Relaxed structures: MgPtCuIn

In MgPtCuIn, one Cu atom in 8 was replaced by Co, Ni or Pd. All runs used one cell of 32 atoms, in which the atoms and the lattice relaxed.

MgPtCuIn (F-43m), relaxed in r2SCAN+rVV10:
{"group": "F-43m", "cell": {"a": 6.352}, "sites": [["Cu", "4c", 0.25, 0.25, 0.25], ["In", "4b", 0, 0, 0.5], ["Mg", "4a", 0, 0, 0], ["Pt", "4d", 0.25, 0.25, 0.75]]}

MgPtCuIn (F-43m), relaxed in HSE06:
{"group": "F-43m", "cell": {"a": 6.401}, "sites": [["Cu", "4c", 0.25, 0.25, 0.25], ["In", "4b", 0, 0, 0.5], ["Mg", "4a", 0, 0, 0], ["Pt", "4d", 0.25, 0.25, 0.75]]}

Co substituting for Cu in MgPtCuIn (F-43m), 1 in 8, spin-polarized, relaxed in r2SCAN:
{"group": "F-43m", "cell": {"a": 12.751}, "sites": [["Co", "4a", 0, 0, 0], ["Cu", "4b", 0, 0, 0.5], ["Cu", "24g", 0.0001, 0.25, 0.25], ["In", "16e", 0.1248, 0.1248, 0.8752], ["In", "16e", 0.1249, 0.1249, 0.3751], ["Mg", "16e", 0.125, 0.125, 0.125], ["Mg", "16e", 0.125, 0.125, 0.625], ["Pt", "4c", 0.25, 0.25, 0.25], ["Pt", "4d", 0.25, 0.25, 0.75], ["Pt", "24f", 0, 0, 0.2495]]}

Co substituting for Cu in MgPtCuIn (F-43m), 1 in 8, spin-polarized, relaxed in PBEsol:
{"group": "F-43m", "cell": {"a": 12.682}, "sites": [["Co", "4a", 0, 0, 0], ["Cu", "4b", 0, 0, 0.5], ["Cu", "24g", 0.0001, 0.25, 0.25], ["In", "16e", 0.1237, 0.1237, 0.8763], ["In", "16e", 0.1247, 0.1247, 0.3753], ["Mg", "16e", 0.1242, 0.1242, 0.1242], ["Mg", "16e", 0.1249, 0.1249, 0.6249], ["Pt", "4c", 0.25, 0.25, 0.25], ["Pt", "4d", 0.25, 0.25, 0.75], ["Pt", "24f", 0, 0, 0.249]]}

Co substituting for Cu in MgPtCuIn (F-43m), 1 in 8, spin-polarized, relaxed in r2SCAN+rVV10:
{"group": "F-43m", "cell": {"a": 12.699}, "sites": [["Co", "4a", 0, 0, 0], ["Cu", "4b", 0, 0, 0.5], ["Cu", "24g", 0.0001, 0.25, 0.25], ["In", "16e", 0.1248, 0.1248, 0.8752], ["In", "16e", 0.1249, 0.1249, 0.3751], ["Mg", "16e", 0.125, 0.125, 0.125], ["Mg", "16e", 0.125, 0.125, 0.625], ["Pt", "4c", 0.25, 0.25, 0.25], ["Pt", "4d", 0.25, 0.25, 0.75], ["Pt", "24f", 0, 0, 0.2495]]}

Co substituting for Cu in MgPtCuIn (F-43m), 1 in 8, spin-polarized, relaxed in HSE06:
{"group": "F-43m", "cell": {"a": 12.802}, "sites": [["Co", "4a", 0, 0, 0], ["Cu", "4b", 0, 0, 0.5], ["Cu", "24g", 0.0001, 0.25, 0.25], ["In", "16e", 0.1249, 0.1249, 0.3751], ["In", "16e", 0.1251, 0.1251, 0.8749], ["Mg", "16e", 0.125, 0.125, 0.625], ["Mg", "16e", 0.1251, 0.1251, 0.1251], ["Pt", "4c", 0.25, 0.25, 0.25], ["Pt", "4d", 0.25, 0.25, 0.75], ["Pt", "24f", 0, 0, 0.2497]]}

Ni substituting for Cu in MgPtCuIn (F-43m), 1 in 8, relaxed in r2SCAN:
{"group": "F-43m", "cell": {"a": 12.736}, "sites": [["Cu", "4b", 0, 0, 0.5], ["Cu", "24g", 0, 0.25, 0.75], ["In", "16e", 0.1238, 0.1238, 0.8762], ["In", "16e", 0.125, 0.125, 0.375], ["Mg", "16e", 0.1239, 0.1239, 0.1239], ["Mg", "16e", 0.1251, 0.1251, 0.6251], ["Ni", "4a", 0, 0, 0], ["Pt", "4c", 0.25, 0.25, 0.25], ["Pt", "4d", 0.25, 0.25, 0.75], ["Pt", "24f", 0, 0, 0.2497]]}

Ni substituting for Cu in MgPtCuIn (F-43m), 1 in 8, relaxed in PBEsol:
{"group": "F-43m", "cell": {"a": 12.685}, "sites": [["Cu", "4b", 0, 0, 0.5], ["Cu", "24g", 0.0001, 0.25, 0.75], ["In", "16e", 0.1238, 0.1238, 0.8762], ["In", "16e", 0.125, 0.125, 0.375], ["Mg", "16e", 0.124, 0.124, 0.124], ["Mg", "16e", 0.1251, 0.1251, 0.6251], ["Ni", "4a", 0, 0, 0], ["Pt", "4c", 0.25, 0.25, 0.25], ["Pt", "4d", 0.25, 0.25, 0.75], ["Pt", "24f", 0, 0, 0.2498]]}

Ni substituting for Cu in MgPtCuIn (F-43m), 1 in 8, relaxed in r2SCAN+rVV10:
{"group": "F-43m", "cell": {"a": 12.684}, "sites": [["Cu", "4b", 0, 0, 0.5], ["Cu", "24g", 0, 0.25, 0.75], ["In", "16e", 0.1239, 0.1239, 0.8761], ["In", "16e", 0.125, 0.125, 0.375], ["Mg", "16e", 0.124, 0.124, 0.124], ["Mg", "16e", 0.125, 0.125, 0.625], ["Ni", "4a", 0, 0, 0], ["Pt", "4c", 0.25, 0.25, 0.25], ["Pt", "4d", 0.25, 0.25, 0.75], ["Pt", "24f", 0, 0, 0.2496]]}

Ni substituting for Cu in MgPtCuIn (F-43m), 1 in 8, relaxed in HSE06:
{"group": "F-43m", "cell": {"a": 12.778}, "sites": [["Cu", "4b", 0, 0, 0.5], ["Cu", "24g", 0, 0.25, 0.75], ["In", "16e", 0.1234, 0.1234, 0.8766], ["In", "16e", 0.1251, 0.1251, 0.3749], ["Mg", "16e", 0.1234, 0.1234, 0.1234], ["Mg", "16e", 0.1251, 0.1251, 0.6251], ["Ni", "4a", 0, 0, 0], ["Pt", "4c", 0.25, 0.25, 0.25], ["Pt", "4d", 0.25, 0.25, 0.75], ["Pt", "24f", 0, 0, 0.25]]}

Pd substituting for Cu in MgPtCuIn (F-43m), 1 in 8, relaxed in r2SCAN:
{"group": "F-43m", "cell": {"a": 12.77}, "sites": [["Cu", "4b", 0, 0, 0.5], ["Cu", "24g", 0.0004, 0.25, 0.25], ["In", "16e", 0.125, 0.125, 0.375], ["In", "16e", 0.1257, 0.1257, 0.8743], ["Mg", "16e", 0.1247, 0.1247, 0.1247], ["Mg", "16e", 0.1247, 0.1247, 0.6247], ["Pd", "4a", 0, 0, 0], ["Pt", "4c", 0.25, 0.25, 0.25], ["Pt", "4d", 0.25, 0.25, 0.75], ["Pt", "24f", 0, 0, 0.2506]]}

Pd substituting for Cu in MgPtCuIn (F-43m), 1 in 8, relaxed in PBEsol:
{"group": "F-43m", "cell": {"a": 12.717}, "sites": [["Cu", "4b", 0, 0, 0.5], ["Cu", "24g", 0.0005, 0.25, 0.25], ["In", "16e", 0.1249, 0.1249, 0.3751], ["In", "16e", 0.1257, 0.1257, 0.8743], ["Mg", "16e", 0.1247, 0.1247, 0.6247], ["Mg", "16e", 0.1248, 0.1248, 0.1248], ["Pd", "4a", 0, 0, 0], ["Pt", "4c", 0.25, 0.25, 0.25], ["Pt", "4d", 0.25, 0.25, 0.75], ["Pt", "24f", 0, 0, 0.2502]]}

Pd substituting for Cu in MgPtCuIn (F-43m), 1 in 8, relaxed in r2SCAN+rVV10:
{"group": "F-43m", "cell": {"a": 12.718}, "sites": [["Cu", "4b", 0, 0, 0.5], ["Cu", "24g", 0.0005, 0.25, 0.25], ["In", "16e", 0.125, 0.125, 0.375], ["In", "16e", 0.1257, 0.1257, 0.8743], ["Mg", "16e", 0.1247, 0.1247, 0.6247], ["Mg", "16e", 0.1248, 0.1248, 0.1248], ["Pd", "4a", 0, 0, 0], ["Pt", "4c", 0.25, 0.25, 0.25], ["Pt", "4d", 0.25, 0.25, 0.75], ["Pt", "24f", 0, 0, 0.2504]]}

Pd substituting for Cu in MgPtCuIn (F-43m), 1 in 8, relaxed in HSE06:
{"group": "F-43m", "cell": {"a": 12.812}, "sites": [["Cu", "4b", 0, 0, 0.5], ["Cu", "24g", 0.0005, 0.25, 0.25], ["In", "16e", 0.125, 0.125, 0.375], ["In", "16e", 0.1254, 0.1254, 0.8746], ["Mg", "16e", 0.1244, 0.1244, 0.1244], ["Mg", "16e", 0.1247, 0.1247, 0.6247], ["Pd", "4a", 0, 0, 0], ["Pt", "4c", 0.25, 0.25, 0.25], ["Pt", "4d", 0.25, 0.25, 0.75], ["Pt", "24f", 0, 0, 0.2506]]}
